Relaxed structures: Ga6Te3Se2S

Biaxial strain was applied to a sheet of Ga6Te3Se2S in its plane. Positive strain is tensile. Only the atoms relaxed in the strained cells.

A sheet of Ga6Te3Se2S, +1% biaxial strain in its plane, relaxed in PBE (GPAW):
12
Lattice="0.677 -3.9436 0 11.1622 3.9462 0 0 0 18.2849" pbc="T T F"
Te 5.467 -1.091 6.471
Te 8.863 1.522 7.326
Se 1.716 0.295 7.674
Ga 4.165 0.715 7.971
Ga 7.597 -0.726 8.057
Ga 1.539 -1.766 9.17
Ga 10.286 1.766 9.659
Ga 4.352 0.747 10.418
Ga 7.563 -0.732 10.518
Se 9.959 -0.32 11.088
Te 3.174 -1.485 11.337
S 6.355 1.091 11.625

A sheet of Ga6Te3Se2S, +2% biaxial strain in its plane, relaxed in PBE (GPAW):
12
Lattice="0.6837 -3.9826 0 11.2727 3.9852 0 0 0 18.2849" pbc="T T F"
Te 5.509 -1.104 6.495
Te 8.925 1.532 7.327
Se 1.742 0.299 7.697
Ga 4.198 0.721 7.982
Ga 7.668 -0.734 8.051
Ga 1.557 -1.783 9.18
Ga 10.387 1.783 9.646
Ga 4.402 0.756 10.427
Ga 7.645 -0.738 10.511
Se 10.052 -0.324 11.063
Te 3.227 -1.496 11.334
S 6.426 1.103 11.602

A sheet of Ga6Te3Se2S, +3% biaxial strain in its plane, relaxed in PBE (GPAW):
12
Lattice="0.6904 -4.0217 0 11.3833 4.0243 0 0 0 18.2849" pbc="T T F"
Te 5.552 -1.117 6.52
Te 8.988 1.543 7.327
Se 1.767 0.303 7.719
Ga 7.74 -0.741 8.044
Ga 4.23 0.726 7.993
Ga 1.576 -1.8 9.191
Ga 10.488 1.8 9.635
Ga 4.451 0.764 10.434
Ga 7.728 -0.744 10.503
Se 10.146 -0.328 11.04
Te 3.279 -1.507 11.33
S 6.497 1.115 11.578
